Relaxed structures: CdHgZn2S4

Shear strain was applied to CdHgZn2S4 between [110] and [001]. The strain is the decrease of the right angle between them, in hundredths of a radian. Only the atoms relaxed in the strained cells.

CdHgZn2S4 (P-42m), relaxed in vdW-DF-cx (SIESTA):
{"group": "P-42m", "cell": {"a": 5.623, "c": 5.765}, "sites": [["Cd", "1a", 0, 0, 0], ["Hg", "1d", 0.5, 0.5, 0], ["S", "4n", 0.2478, 0.2478, 0.7242], ["Zn", "2f", 0, 0.5, 0.5]]}

CdHgZn2S4 (P-42m), +1.8% shear strain between [110] and [001], relaxed in HSE06 (our DFT code):
{"group": "Cm", "cell": {"a": 7.961, "b": 7.961, "c": 5.724, "beta": 91.03}, "sites": [["Cd", "2a", 0.4977, 0.5, 0.9997], ["Hg", "2a", 0.4967, 0, 0.0002], ["S", "2a", 0.2493, 0, 0.2757], ["S", "2a", 0.2519, 0.5, 0.2752], ["S", "4b", 0.0021, 0.2489, 0.7246], ["Zn", "4b", 0.2501, 0.2503, 0.5]]}

CdHgZn2S4 (P-42m), +1.8% shear strain between [110] and [001], relaxed in PBEsol (our DFT code):
{"group": "Cm", "cell": {"a": 7.862, "b": 7.862, "c": 5.677, "beta": 91.03}, "sites": [["Cd", "2a", 0.4975, 0.5, 0.9998], ["Hg", "2a", 0.4963, 0, 0.0001], ["S", "2a", 0.2489, 0, 0.2776], ["S", "2a", 0.2522, 0.5, 0.2769], ["S", "4b", 0.0024, 0.2484, 0.7228], ["Zn", "4b", 0.2502, 0.2503, 0.5]]}

CdHgZn2S4 (P-42m), +1.8% shear strain between [110] and [001], relaxed in r2SCAN (our DFT code):
{"group": "Cm", "cell": {"a": 7.913, "b": 7.913, "c": 5.732, "beta": 91.03}, "sites": [["Cd", "2a", 0.4972, 0.5, 0.9998], ["Hg", "2a", 0.4956, 0, 0.0001], ["S", "2a", 0.2486, 0, 0.2785], ["S", "2a", 0.2521, 0.5, 0.2774], ["S", "4b", 0.0027, 0.2484, 0.7221], ["Zn", "4b", 0.2506, 0.2504, 0.5]]}

CdHgZn2S4 (P-42m), +3.6% shear strain between [110] and [001], relaxed in HSE06 (our DFT code):
{"group": "Cm", "cell": {"a": 7.962, "b": 7.961, "c": 5.725, "beta": 92.06}, "sites": [["Cd", "2a", 0.4953, 0.5, 0.9994], ["Hg", "2a", 0.4937, 0, 0.0003], ["S", "2a", 0.2499, 0, 0.2758], ["S", "2a", 0.2526, 0.5, 0.275], ["S", "4b", 0.0041, 0.249, 0.7249], ["Zn", "4b", 0.2501, 0.2504, 0.4999]]}

CdHgZn2S4 (P-42m), +3.6% shear strain between [110] and [001], relaxed in PBEsol (our DFT code):
{"group": "Cm", "cell": {"a": 7.863, "b": 7.862, "c": 5.677, "beta": 92.06}, "sites": [["Cd", "2a", 0.4949, 0.5, 0.9994], ["Hg", "2a", 0.4927, 0, 0.0002], ["S", "2a", 0.2493, 0, 0.2778], ["S", "2a", 0.2528, 0.5, 0.2766], ["S", "4b", 0.0047, 0.2486, 0.7231], ["Zn", "4b", 0.2504, 0.2505, 0.4999]]}

CdHgZn2S4 (P-42m), +3.6% shear strain between [110] and [001], relaxed in r2SCAN (our DFT code):
{"group": "Cm", "cell": {"a": 7.914, "b": 7.913, "c": 5.733, "beta": 92.06}, "sites": [["Cd", "2a", 0.4944, 0.5, 0.9992], ["Hg", "2a", 0.4913, 0, 0.0003], ["S", "2a", 0.2488, 0, 0.2789], ["S", "2a", 0.2526, 0.5, 0.2769], ["S", "4b", 0.0054, 0.2486, 0.7224], ["Zn", "4b", 0.2511, 0.2509, 0.5]]}

CdHgZn2S4 (P-42m), +5.4% shear strain between [110] and [001], relaxed in HSE06 (our DFT code):
{"group": "Cm", "cell": {"a": 7.964, "b": 7.961, "c": 5.726, "beta": 93.09}, "sites": [["Cd", "2a", 0.4929, 0.5, 0.9989], ["Hg", "2a", 0.4906, 0, 0.0003], ["S", "2a", 0.2504, 0, 0.2758], ["S", "2a", 0.2533, 0.5, 0.2749], ["S", "4b", 0.0062, 0.2491, 0.7252], ["Zn", "4b", 0.2502, 0.2506, 0.4998]]}

CdHgZn2S4 (P-42m), +5.4% shear strain between [110] and [001], relaxed in PBEsol (our DFT code):
{"group": "Cm", "cell": {"a": 7.865, "b": 7.862, "c": 5.679, "beta": 93.09}, "sites": [["Cd", "2a", 0.4923, 0.5, 0.9987], ["Hg", "2a", 0.4892, 0, 0.0004], ["S", "2a", 0.2497, 0, 0.2779], ["S", "2a", 0.2535, 0.5, 0.2762], ["S", "4b", 0.0071, 0.2488, 0.7235], ["Zn", "4b", 0.2506, 0.2508, 0.4999]]}

CdHgZn2S4 (P-42m), +5.4% shear strain between [110] and [001], relaxed in r2SCAN (our DFT code):
{"group": "Cm", "cell": {"a": 7.916, "b": 7.913, "c": 5.734, "beta": 93.09}, "sites": [["Cd", "2a", 0.4916, 0.5, 0.9985], ["Hg", "2a", 0.4872, 0, 0.0003], ["S", "2a", 0.249, 0, 0.2791], ["S", "2a", 0.253, 0.5, 0.2764], ["S", "4b", 0.008, 0.2488, 0.7229], ["Zn", "4b", 0.2516, 0.2512, 0.4999]]}

CdHgZn2S4 (P-42m), +5.4% shear strain between [110] and [001], relaxed in SOGGA (VASP):
{"group": "Cm", "cell": {"a": 7.844, "b": 7.841, "c": 5.662, "beta": 93.09}, "sites": [["Cd", "2a", 0.492, 0.5, 0.9986], ["Hg", "2a", 0.4888, 0, 0.0004], ["S", "2a", 0.2498, 0, 0.2784], ["S", "2a", 0.2534, 0.5, 0.2766], ["S", "4b", 0.0074, 0.249, 0.7231], ["Zn", "4b", 0.2506, 0.2508, 0.4999]]}

CdHgZn2S4 (P-42m), +5.4% shear strain between [110] and [001], relaxed in vdW-DF-cx (SIESTA):
{"group": "Cm", "cell": {"a": 7.956, "b": 7.953, "c": 5.767, "beta": 93.09}, "sites": [["Cd", "2a", 0.4913, 0.5, 0.9981], ["Hg", "2a", 0.4887, 0, 0.0007], ["S", "2a", 0.2484, 0, 0.2762], ["S", "2a", 0.2537, 0.5, 0.2749], ["S", "4b", 0.0078, 0.2484, 0.7251], ["Zn", "4b", 0.2512, 0.2504, 0.4999]]}
